Relaxed structures: ZnS

Films of ZnS with (10-10) faces were cut to different thicknesses. Each has the bulk's composition, and bare surfaces. The in-plane lattice was held at the bulk's, and all atoms relaxed.

The (10-10) surface of ZnS (P63mc), 4.4 Å film, relaxed in PBEsol (GPAW):
16
Lattice="3.7848 0 0 0 18.5702 0 0 0 16.2777" pbc="T T F"
S 1.892 11.363 6.191
S 1.892 2.656 6.605
S 0 14.507 6.776
Zn 1.892 9.338 6.956
Zn 1.892 0.676 7.206
Zn 0 12.216 7.365
Zn 1.892 15.354 7.492
S 0 8.174 7.714
S 1.892 17.459 8.563
Zn 0 6.069 8.786
Zn 1.892 2.931 8.913
Zn 0 9.961 9.072
Zn 0 0.053 9.321
S 1.892 5.222 9.502
S 0 11.941 9.673
S 0 2.078 10.086

The (10-10) surface of ZnS (P63mc), 7.6 Å film, relaxed in PBEsol (GPAW):
28
Lattice="3.7848 0 0 0 18.5702 0 0 0 19.5554" pbc="T T F"
S 1.892 11.616 6.232
S 1.892 2.422 6.429
Zn 1.892 9.576 6.932
Zn 1.892 0.516 7.26
Zn 0 12.391 7.334
S 0 14.686 7.279
S 0 8.39 7.451
Zn 0 6.269 8.213
Zn 1.892 15.169 8.371
Zn 1.892 2.912 8.641
S 1.892 5.283 8.85
S 1.892 17.591 8.849
S 0 11.569 9.623
Zn 0 9.284 9.684
Zn 0 -0.001 9.871
S 0 2.284 9.933
S 1.892 8.306 10.707
S 1.892 14.568 10.706
Zn 1.892 12.197 10.915
Zn 1.892 5.883 11.184
Zn 0 15.555 11.342
S 0 17.675 12.104
Zn 0 3.106 12.222
S 0 5.401 12.276
Zn 1.892 9.801 12.296
Zn 1.892 0.291 12.624
S 1.892 11.707 13.126
S 1.892 2.331 13.324

The (10-10) surface of ZnS (P63mc), 10.9 Å film, relaxed in PBEsol (GPAW):
40
Lattice="3.7848 0 0 0 18.5702 0 0 0 22.8331" pbc="T T F"
S 1.892 11.657 6.238
S 1.892 2.408 6.369
Zn 1.892 9.626 6.961
Zn 1.892 0.504 7.219
Zn 0 12.46 7.314
S 0 14.732 7.342
S 0 8.458 7.503
Zn 0 6.318 8.15
Zn 1.892 15.195 8.464
Zn 1.892 2.924 8.562
S 1.892 5.304 8.77
S 1.892 17.615 8.83
S 0 11.591 9.625
S 0 2.279 9.838
Zn 0 9.317 9.781
Zn 0 18.534 9.877
S 1.892 8.424 10.785
Zn 1.892 12.287 10.784
S 1.892 14.623 10.77
Zn 1.892 6.092 11.026
Zn 0 15.377 11.807
Zn 0 3.002 12.05
S 0 17.709 12.048
S 0 5.337 12.063
Zn 1.892 9.249 12.956
S 1.892 11.564 12.996
Zn 1.892 0.032 13.052
S 1.892 2.306 13.208
S 0 8.329 14.003
S 0 14.589 14.063
Zn 0 12.209 14.271
Zn 0 5.91 14.369
Zn 1.892 15.603 14.683
S 1.892 17.743 15.33
Zn 1.892 3.175 15.519
S 1.892 5.447 15.491
Zn 0 9.789 15.614
Zn 0 0.341 15.873
S 0 11.694 16.464
S 0 2.371 16.595
